Relaxed structures: TaPd2

In TaPd2, one Pd atom in 18 was replaced by Si, V or As. All runs used one cell of 27 atoms, in which the atoms and the lattice relaxed.

TaPd2 (Immm), relaxed in r2SCAN+D3(BJ)-ATM:
{"group": "Immm", "cell": {"a": 2.866, "b": 3.836, "c": 8.418}, "sites": [["Pd", "4i", 0, 0, 0.3348], ["Ta", "2a", 0, 0, 0]]}

Si substituting for Pd in TaPd2 (Immm), 1 in 18, relaxed in r2SCAN:
{"group": "Imm2", "cell": {"a": 8.519, "b": 11.667, "c": 8.408}, "sites": [["Pd", "2a", 0, 0, 0.3412], ["Pd", "4c", 0.1685, 0.5, 0.8335], ["Pd", "4c", 0.1715, 0.5, 0.1613], ["Pd", "4d", 0, 0.3357, 0.6662], ["Pd", "4d", 0, 0.3374, 0.3333], ["Pd", "8e", 0.1625, 0.1616, 0.8324], ["Pd", "8e", 0.1666, 0.1696, 0.1667], ["Si", "2a", 0, 0, 0.6704], ["Ta", "2a", 0, 0, 0.0149], ["Ta", "4c", 0.1675, 0.5, 0.5015], ["Ta", "4d", 0, 0.3359, 0.9981], ["Ta", "8e", 0.1668, 0.1708, 0.4973]]}

Si substituting for Pd in TaPd2 (Immm), 1 in 18, relaxed in PBEsol:
{"group": "Imm2", "cell": {"a": 8.452, "b": 11.647, "c": 8.346}, "sites": [["Pd", "2b", 0, 0.5, 0.3419], ["Pd", "4c", 0.1683, 0, 0.8335], ["Pd", "4c", 0.1711, 0, 0.1616], ["Pd", "4d", 0, 0.1631, 0.333], ["Pd", "4d", 0, 0.1648, 0.6662], ["Pd", "8e", 0.1628, 0.3383, 0.8323], ["Pd", "8e", 0.1667, 0.3308, 0.1667], ["Si", "2b", 0, 0.5, 0.6711], ["Ta", "2b", 0, 0.5, 0.0149], ["Ta", "4c", 0.167, 0, 0.5013], ["Ta", "4d", 0, 0.1645, 0.9981], ["Ta", "8e", 0.1673, 0.3292, 0.4972]]}

Si substituting for Pd in TaPd2 (Immm), 1 in 18, relaxed in r2SCAN+D3(BJ)-ATM:
{"group": "Imm2", "cell": {"a": 8.496, "b": 11.645, "c": 8.387}, "sites": [["Pd", "2a", 0, 0, 0.3413], ["Pd", "4c", 0.1685, 0.5, 0.8334], ["Pd", "4c", 0.1714, 0.5, 0.1614], ["Pd", "4d", 0, 0.3356, 0.6663], ["Pd", "4d", 0, 0.3373, 0.3332], ["Pd", "8e", 0.1625, 0.1616, 0.8323], ["Pd", "8e", 0.1666, 0.1695, 0.1667], ["Si", "2a", 0, 0, 0.6705], ["Ta", "2a", 0, 0, 0.0147], ["Ta", "4c", 0.1675, 0.5, 0.5015], ["Ta", "4d", 0, 0.3358, 0.9981], ["Ta", "8e", 0.1668, 0.1707, 0.4974]]}

V substituting for Pd in TaPd2 (Immm), 1 in 18, spin-polarized, relaxed in r2SCAN:
{"group": "Imm2", "cell": {"a": 8.584, "b": 11.593, "c": 8.457}, "sites": [["Pd", "2b", 0, 0.5, 0.3376], ["Pd", "4c", 0.1657, 0, 0.8339], ["Pd", "4c", 0.1691, 0, 0.1644], ["Pd", "4d", 0, 0.1661, 0.3337], ["Pd", "4d", 0, 0.1667, 0.6646], ["Pd", "8e", 0.1646, 0.3359, 0.8338], ["Pd", "8e", 0.1672, 0.3322, 0.1657], ["Ta", "2b", 0, 0.5, 0.0096], ["Ta", "4c", 0.167, 0, 0.4995], ["Ta", "4d", 0, 0.1662, 0.9986], ["Ta", "8e", 0.1666, 0.3323, 0.4982], ["V", "2b", 0, 0.5, 0.6728]]}

V substituting for Pd in TaPd2 (Immm), 1 in 18, spin-polarized, relaxed in PBEsol:
{"group": "Imm2", "cell": {"a": 8.457, "b": 11.605, "c": 8.4}, "sites": [["Pd", "2b", 0, 0.5, 0.3347], ["Pd", "4c", 0.1652, 0, 0.8334], ["Pd", "4c", 0.1724, 0, 0.1635], ["Pd", "4d", 0, 0.1648, 0.3331], ["Pd", "4d", 0, 0.1672, 0.6646], ["Pd", "8e", 0.1633, 0.3372, 0.8338], ["Pd", "8e", 0.1678, 0.3312, 0.1659], ["Ta", "2b", 0, 0.5, 0.0115], ["Ta", "4c", 0.1676, 0, 0.5005], ["Ta", "4d", 0, 0.1663, 0.9987], ["Ta", "8e", 0.1645, 0.3335, 0.4978], ["V", "2b", 0, 0.5, 0.6764]]}

V substituting for Pd in TaPd2 (Immm), 1 in 18, spin-polarized, relaxed in r2SCAN+D3(BJ)-ATM:
{"group": "Imm2", "cell": {"a": 8.558, "b": 11.573, "c": 8.436}, "sites": [["Pd", "2b", 0, 0.5, 0.3375], ["Pd", "4c", 0.1657, 0, 0.8338], ["Pd", "4c", 0.1691, 0, 0.1644], ["Pd", "4d", 0, 0.1661, 0.3336], ["Pd", "4d", 0, 0.1667, 0.6647], ["Pd", "8e", 0.1646, 0.336, 0.8337], ["Pd", "8e", 0.1673, 0.3322, 0.1658], ["Ta", "2b", 0, 0.5, 0.0095], ["Ta", "4c", 0.1669, 0, 0.4996], ["Ta", "4d", 0, 0.1663, 0.9986], ["Ta", "8e", 0.1666, 0.3323, 0.4982], ["V", "2b", 0, 0.5, 0.6727]]}

As substituting for Pd in TaPd2 (Immm), 1 in 18, relaxed in r2SCAN:
{"group": "Imm2", "cell": {"a": 8.538, "b": 11.702, "c": 8.418}, "sites": [["As", "2b", 0, 0.5, 0.6643], ["Pd", "2b", 0, 0.5, 0.3309], ["Pd", "4c", 0.1693, 0, 0.8344], ["Pd", "4c", 0.1697, 0, 0.1624], ["Pd", "4d", 0, 0.1616, 0.3345], ["Pd", "4d", 0, 0.1649, 0.6669], ["Pd", "8e", 0.1662, 0.3344, 0.8356], ["Pd", "8e", 0.1663, 0.3302, 0.1664], ["Ta", "2b", 0, 0.5, 0.011], ["Ta", "4c", 0.1679, 0, 0.5032], ["Ta", "4d", 0, 0.163, 0], ["Ta", "8e", 0.1672, 0.3286, 0.4958]]}

As substituting for Pd in TaPd2 (Immm), 1 in 18, relaxed in PBEsol:
{"group": "Imm2", "cell": {"a": 8.472, "b": 11.676, "c": 8.355}, "sites": [["As", "2b", 0, 0.5, 0.6653], ["Pd", "2b", 0, 0.5, 0.3322], ["Pd", "4c", 0.1689, 0, 0.8345], ["Pd", "4c", 0.1693, 0, 0.1628], ["Pd", "4d", 0, 0.1625, 0.3341], ["Pd", "4d", 0, 0.1654, 0.6668], ["Pd", "8e", 0.1663, 0.3344, 0.8352], ["Pd", "8e", 0.1664, 0.3309, 0.1663], ["Ta", "2b", 0, 0.5, 0.0105], ["Ta", "4c", 0.1671, 0, 0.5025], ["Ta", "4d", 0, 0.1636, 0], ["Ta", "8e", 0.1677, 0.3288, 0.4961]]}

As substituting for Pd in TaPd2 (Immm), 1 in 18, relaxed in r2SCAN+D3(BJ)-ATM:
{"group": "Imm2", "cell": {"a": 8.514, "b": 11.681, "c": 8.397}, "sites": [["As", "2b", 0, 0.5, 0.6644], ["Pd", "2b", 0, 0.5, 0.3311], ["Pd", "4c", 0.1693, 0, 0.8344], ["Pd", "4c", 0.1698, 0, 0.1626], ["Pd", "4d", 0, 0.1617, 0.3343], ["Pd", "4d", 0, 0.1648, 0.6669], ["Pd", "8e", 0.1662, 0.3344, 0.8355], ["Pd", "8e", 0.1663, 0.3303, 0.1665], ["Ta", "2b", 0, 0.5, 0.0107], ["Ta", "4c", 0.1678, 0, 0.5031], ["Ta", "4d", 0, 0.1631, 0], ["Ta", "8e", 0.1672, 0.3287, 0.4959]]}

As substituting for Pd in TaPd2 (Immm), 1 in 18, relaxed in HSE06:
{"group": "Imm2", "cell": {"a": 8.558, "b": 11.642, "c": 8.406}, "sites": [["As", "2b", 0, 0.5, 0.6643], ["Pd", "2b", 0, 0.5, 0.3327], ["Pd", "4c", 0.1706, 0, 0.8346], ["Pd", "4c", 0.1715, 0, 0.1616], ["Pd", "4d", 0, 0.1593, 0.3348], ["Pd", "4d", 0, 0.1629, 0.6665], ["Pd", "8e", 0.1649, 0.3348, 0.8352], ["Pd", "8e", 0.1658, 0.3289, 0.1666], ["Ta", "2b", 0, 0.5, 0.0136], ["Ta", "4c", 0.1705, 0, 0.5035], ["Ta", "4d", 0, 0.1617, 0.9996], ["Ta", "8e", 0.1663, 0.3276, 0.4954]]}

As substituting for Pd in TaPd2 (Immm), 1 in 18, relaxed in HISS:
{"group": "Imm2", "cell": {"a": 8.636, "b": 11.47, "c": 8.42}, "sites": [["As", "2b", 0, 0.5, 0.6665], ["Pd", "2b", 0, 0.5, 0.3317], ["Pd", "4c", 0.1733, 0, 0.8349], ["Pd", "4c", 0.1741, 0, 0.16], ["Pd", "4d", 0, 0.155, 0.3356], ["Pd", "4d", 0, 0.1591, 0.6664], ["Pd", "8e", 0.1631, 0.3342, 0.8351], ["Pd", "8e", 0.1646, 0.3263, 0.1665], ["Ta", "2b", 0, 0.5, 0.0149], ["Ta", "4c", 0.1749, 0, 0.504], ["Ta", "4d", 0, 0.16, 0.9992], ["Ta", "8e", 0.1623, 0.3272, 0.495]]}
